Relaxed structures: BiSbSe2Te

In BiSbSe2Te, one Se atom in 12 (site 1 of 4) was replaced by P, S or Cl. All runs used one cell of 30 atoms, in which the atoms and the lattice relaxed.

BiSbSe2Te (Cm), relaxed in r2SCAN+D3(BJ) (VASP):
{"group": "Cm", "cell": {"a": 7.236, "b": 12.532, "c": 10.149, "beta": 103.71}, "sites": [["Bi", "2a", 0.0981, 0.5, 0.7883], ["Bi", "4b", 0.4021, 0.3339, 0.2101], ["Sb", "2a", 0.4058, 0, 0.2148], ["Sb", "4b", 0.0954, 0.1674, 0.7878], ["Se", "2a", 0.1978, 0, 0.639], ["Se", "2a", 0.2733, 0.5, 0.3655], ["Se", "4b", 0.221, 0.3256, 0.6376], ["Se", "4b", 0.295, 0.1594, 0.3644], ["Te", "2a", 0.0001, 0, 0.9974], ["Te", "4b", 0.4989, 0.1665, 0.9977]]}

BiSbSe2Te (Cm), relaxed in rev-vdW-DF2 (VASP):
{"group": "Cm", "cell": {"a": 7.297, "b": 12.63, "c": 9.998, "beta": 104.02}, "sites": [["Bi", "2a", 0.0964, 0.5, 0.7827], ["Bi", "4b", 0.404, 0.3339, 0.2156], ["Sb", "2a", 0.4064, 0, 0.217], ["Sb", "4b", 0.0943, 0.1673, 0.784], ["Se", "2a", 0.197, 0, 0.6295], ["Se", "2a", 0.2776, 0.5, 0.3748], ["Se", "4b", 0.2171, 0.3267, 0.6282], ["Se", "4b", 0.297, 0.1603, 0.3738], ["Te", "2a", 0.0009, 0, 0.9975], ["Te", "4b", 0.4984, 0.1665, 0.9978]]}

BiSbSe2Te (Cm), relaxed in LDA (CP2K):
{"group": "Cm", "cell": {"a": 7.214, "b": 12.489, "c": 9.688, "beta": 104.28}, "sites": [["Bi", "2a", 0.0962, 0.5, 0.7804], ["Bi", "4b", 0.4046, 0.334, 0.2185], ["Sb", "2a", 0.4079, 0, 0.2214], ["Sb", "4b", 0.093, 0.1674, 0.78], ["Se", "2a", 0.1962, 0, 0.622], ["Se", "2a", 0.2812, 0.5, 0.3825], ["Se", "4b", 0.2143, 0.3275, 0.6205], ["Se", "4b", 0.2985, 0.161, 0.3814], ["Te", "2a", 0.0025, 0, 0.9973], ["Te", "4b", 0.4977, 0.1665, 0.9978]]}

P substituting for Se (site 1 of 4) in BiSbSe2Te (Cm), 1 in 12, relaxed in r2SCAN+D3(BJ) (VASP):
30
Lattice="-7.2251 0 0.0153 -3.6125 6.2361 0.0076 -2.3684 0 -19.4731" pbc="T T T"
Te -2.37 0 -19.411
Te -5.993 2.082 -19.412
Te -9.605 4.154 -19.404
Bi -7.203 0 -17.335
Sb -3.575 2.087 -17.341
Sb -7.187 4.149 -17.333
Se -4.651 0 -15.857
Se -8.464 2.175 -15.839
Se -4.852 4.061 -15.847
Se -6.059 1.959 -13.352
P -2.265 0 -13.337
Se -9.672 4.277 -13.344
Sb -7.31 0 -11.925
Bi -3.509 1.971 -11.897
Bi -7.121 4.265 -11.89
Te -4.786 0 -9.709
Te -8.412 2.083 -9.683
Te -4.799 4.153 -9.691
Bi -2.381 0 -7.737
Sb -5.992 2.085 -7.66
Sb -9.604 4.151 -7.653
Se -7.052 0 -6.153
Se -3.668 2.224 -6.182
Se -7.281 4.012 -6.174
Se -4.697 0 -3.573
Se -8.499 1.968 -3.557
Se -4.887 4.268 -3.565
Sb -2.423 0 -2.077
Bi -6.019 2.075 -2.039
Bi -9.631 4.161 -2.031

P substituting for Se (site 1 of 4) in BiSbSe2Te (Cm), 1 in 12, relaxed in rev-vdW-DF2 (VASP):
30
Lattice="-7.2715 0 0.006 -3.6357 6.2917 0.003 -2.4079 0 -19.2134" pbc="T T T"
Te -6.05 2.101 -19.158
Te -9.686 4.191 -19.155
Te -2.416 0 -19.15
Bi -7.276 0 -17.068
Sb -3.625 2.108 -17.076
Sb -7.261 4.184 -17.073
Se -4.719 0 -15.565
Se -8.541 2.174 -15.546
Se -4.905 4.118 -15.549
P -2.303 0 -13.27
Se -6.098 1.999 -13.25
Se -9.733 4.292 -13.247
Sb -7.376 0 -11.807
Bi -3.544 1.989 -11.782
Bi -7.18 4.303 -11.779
Te -4.847 0 -9.582
Te -8.47 2.102 -9.57
Te -4.834 4.19 -9.573
Bi -2.416 0 -7.58
Sb -6.042 2.107 -7.532
Sb -9.678 4.185 -7.529
Se -7.141 0 -6.002
Se -3.691 2.214 -6.013
Se -7.327 4.077 -6.01
Se -4.738 0 -3.62
Se -8.541 1.998 -3.605
Se -4.906 4.294 -3.608
Sb -2.435 0 -2.077
Bi -6.055 2.094 -2.066
Bi -9.691 4.198 -2.063

P substituting for Se (site 1 of 4) in BiSbSe2Te (Cm), 1 in 12, relaxed in LDA (CP2K):
30
Lattice="-7.1827 0 -0.0002 -3.5914 6.2151 -0.0001 -2.3943 0 -18.6594" pbc="T T T"
Te -2.417 0 -18.594
Te -5.986 2.078 -18.61
Te -9.577 4.138 -18.61
Bi -7.205 0 -16.57
Sb -3.6 2.084 -16.553
Sb -7.191 4.131 -16.553
Se -4.687 0 -15.06
Se -8.456 2.127 -15.038
Se -4.864 4.088 -15.038
P -2.287 0 -12.958
Se -6.021 1.988 -12.931
Se -9.612 4.227 -12.931
Sb -7.29 0 -11.51
Bi -3.508 1.969 -11.465
Bi -7.099 4.247 -11.465
Te -4.81 0 -9.299
Te -8.368 2.08 -9.296
Te -4.776 4.136 -9.296
Bi -2.402 0 -7.352
Sb -5.977 2.082 -7.284
Sb -9.568 4.133 -7.284
Se -7.074 0 -5.77
Se -3.653 2.173 -5.775
Se -7.245 4.042 -5.775
Se -4.687 0 -3.586
Se -8.426 1.982 -3.574
Se -4.835 4.233 -3.574
Sb -2.403 0 -2.061
Bi -5.977 2.068 -2.034
Bi -9.569 4.148 -2.034

S substituting for Se (site 1 of 4) in BiSbSe2Te (Cm), 1 in 12, relaxed in r2SCAN+D3(BJ) (VASP):
30
Lattice="-7.2242 0 -0.0051 -3.6121 6.2556 -0.0026 -2.4209 0 -19.6857" pbc="T T T"
Te -6.03 2.083 -19.659
Te -9.643 4.173 -19.662
Te -2.43 0 -19.64
Bi -7.256 0 -17.586
Sb -3.619 2.093 -17.576
Sb -7.232 4.163 -17.579
Se -4.706 0 -16.108
Se -8.509 2.17 -16.098
Se -4.897 4.086 -16.095
Se -6.088 1.997 -13.461
Se -9.701 4.258 -13.464
S -2.279 0 -13.306
Sb -7.285 0 -11.991
Bi -3.598 2.061 -11.947
Bi -7.21 4.195 -11.949
Te -8.422 2.101 -9.86
Te -4.81 4.155 -9.857
Te -4.836 0 -9.834
Bi -2.435 0 -7.787
Sb -6.017 2.087 -7.77
Sb -9.629 4.169 -7.772
Se -7.118 0 -6.299
Se -3.673 2.171 -6.289
Se -7.285 4.085 -6.291
Se -4.707 0 -3.603
Se -8.48 1.998 -3.595
Se -4.867 4.257 -3.592
Sb -2.42 0 -2.113
Bi -6.01 2.082 -2.064
Bi -9.622 4.174 -2.067

S substituting for Se (site 1 of 4) in BiSbSe2Te (Cm), 1 in 12, relaxed in rev-vdW-DF2 (VASP):
30
Lattice="-7.2794 0 -0.0076 -3.6397 6.3056 -0.0038 -2.4465 0 -19.3804" pbc="T T T"
Te -6.08 2.1 -19.358
Te -9.719 4.206 -19.362
Te -2.461 0 -19.34
Bi -7.315 0 -17.263
Sb -3.655 2.111 -17.269
Sb -7.295 4.194 -17.273
Se -4.764 0 -15.772
Se -8.573 2.175 -15.762
Se -4.934 4.13 -15.758
Se -6.13 2.023 -13.339
Se -9.77 4.282 -13.343
S -2.316 0 -13.182
Sb -7.344 0 -11.827
Bi -3.629 2.072 -11.813
Bi -7.269 4.234 -11.817
Te -4.887 0 -9.687
Te -8.487 2.12 -9.709
Te -4.847 4.186 -9.705
Bi -2.455 0 -7.615
Sb -6.07 2.105 -7.614
Sb -9.709 4.2 -7.618
Se -7.196 0 -6.113
Se -3.698 2.175 -6.101
Se -7.338 4.13 -6.105
Se -4.753 0 -3.64
Se -8.536 2.024 -3.631
Se -4.897 4.281 -3.627
Sb -2.437 0 -2.102
Bi -6.057 2.097 -2.087
Bi -9.697 4.209 -2.091

S substituting for Se (site 1 of 4) in BiSbSe2Te (Cm), 1 in 12, relaxed in LDA (CP2K):
30
Lattice="-7.1993 0 -0.0097 -3.5997 6.2346 -0.0048 -2.4256 0 -18.741" pbc="T T T"
Te -2.451 0 -18.701
Te -6.013 2.077 -18.718
Te -9.612 4.158 -18.722
Bi -7.243 0 -16.67
Sb -3.623 2.09 -16.657
Sb -7.222 4.144 -16.662
Se -4.734 0 -15.177
Se -8.481 2.143 -15.166
Se -4.881 4.091 -15.161
Se -6.059 2.01 -12.974
Se -9.659 4.225 -12.979
S -2.296 0 -12.843
Sb -7.264 0 -11.482
Bi -3.591 2.047 -11.455
Bi -7.191 4.188 -11.459
Te -4.848 0 -9.369
Te -8.391 2.095 -9.394
Te -4.792 4.14 -9.389
Bi -2.435 0 -7.339
Sb -6.006 2.084 -7.33
Sb -9.606 4.151 -7.335
Se -7.131 0 -5.842
Se -3.659 2.142 -5.828
Se -7.259 4.093 -5.833
Se -4.709 0 -3.595
Se -8.435 2.009 -3.585
Se -4.835 4.226 -3.58
Sb -2.409 0 -2.073
Bi -9.588 4.163 -2.052
Bi -5.988 2.071 -2.047

Cl substituting for Se (site 1 of 4) in BiSbSe2Te (Cm), 1 in 12, relaxed in r2SCAN+D3(BJ) (VASP) (doubtful):
30
Lattice="-7.3539 0 -0.0031 -3.6769 6.2674 -0.0016 -2.4582 0 -19.5528" pbc="T T T"
Te -6.156 2.091 -19.552
Te -9.833 4.176 -19.554
Te -2.477 0 -19.54
Bi -7.427 0 -17.496
Sb -3.726 2.098 -17.484
Sb -7.403 4.169 -17.486
Se -4.847 0 -16.057
Se -8.697 2.177 -16.025
Se -5.02 4.09 -16.023
Cl -2.522 0 -13.27
Se -6.119 1.983 -13.325
Se -9.795 4.284 -13.327
Sb -7.118 0 -11.782
Bi -3.666 2.207 -11.803
Bi -7.343 4.061 -11.804
Te -4.847 0 -9.803
Te -8.57 2.064 -9.801
Te -4.893 4.204 -9.799
Sb -6.135 2.094 -7.753
Sb -9.811 4.173 -7.755
Bi -2.482 0 -7.475
Se -7.15 0 -6.263
Se -3.766 2.211 -6.256
Se -7.443 4.057 -6.258
Se -4.769 0 -3.586
Se -8.629 1.993 -3.578
Se -4.952 4.274 -3.576
Sb -2.457 0 -2.107
Bi -6.117 2.085 -2.071
Bi -9.794 4.182 -2.073

Cl substituting for Se (site 1 of 4) in BiSbSe2Te (Cm), 1 in 12, relaxed in rev-vdW-DF2 (VASP):
30
Lattice="-7.3662 0 -0.013 -3.6831 6.358 -0.0065 -2.4887 0 -19.2974" pbc="T T T"
Bi -7.433 0 -17.232
Sb -3.738 2.131 -17.238
Sb -7.421 4.227 -17.245
Se -4.876 0 -15.781
Se -8.704 2.199 -15.767
Se -5.021 4.159 -15.76
Se -6.171 2.019 -13.243
Se -9.854 4.339 -13.249
Cl -2.44 0 -13.119
Sb -7.188 0 -11.652
Bi -3.724 2.233 -11.71
Bi -7.407 4.125 -11.716
Te -4.896 0 -9.693
Te -8.607 2.101 -9.68
Te -4.924 4.256 -9.674
Sb -6.151 2.132 -7.609
Sb -9.834 4.226 -7.615
Bi -2.46 0 -7.354
Se -7.235 0 -6.092
Se -3.763 2.231 -6.087
Se -7.446 4.127 -6.094
Se -4.808 0 -3.62
Se -8.648 2.033 -3.611
Se -4.965 4.325 -3.604
Sb -2.467 0 -2.09
Bi -6.14 2.113 -2.101
Bi -9.823 4.245 -2.107
Te -0.025 0 0
Te -3.693 2.122 -0.009
Te -7.377 4.236 -0.016

Cl substituting for Se (site 1 of 4) in BiSbSe2Te (Cm), 1 in 12, relaxed in LDA (CP2K):
30
Lattice="-7.351 0 0.0066 -3.6755 6.2443 0.0033 -2.4319 0 -18.5056" pbc="T T T"
Bi -7.401 0 -16.486
Sb -3.699 2.095 -16.476
Sb -7.375 4.15 -16.473
Se -4.845 0 -15.035
Se -8.643 2.154 -15.004
Se -4.967 4.09 -15.007
Se -6.116 2.002 -12.762
Se -9.792 4.243 -12.758
Cl -2.42 0 -12.684
Sb -7.147 0 -11.211
Bi -3.663 2.178 -11.222
Bi -7.339 4.066 -11.218
Te -4.882 0 -9.262
Te -8.542 2.071 -9.268
Te -4.867 4.173 -9.272
Sb -6.144 2.091 -7.213
Sb -9.82 4.153 -7.21
Bi -2.496 0 -7.116
Se -7.236 0 -5.738
Se -3.714 2.143 -5.731
Se -7.39 4.101 -5.728
Se -4.788 0 -3.57
Se -4.918 4.23 -3.553
Se -8.594 2.014 -3.55
Sb -2.442 0 -2.07
Bi -6.104 2.075 -2.032
Bi -9.779 4.169 -2.029
Te -0.033 0 -0.006
Te -3.672 2.079 -0.009
Te -7.347 4.165 -0.005
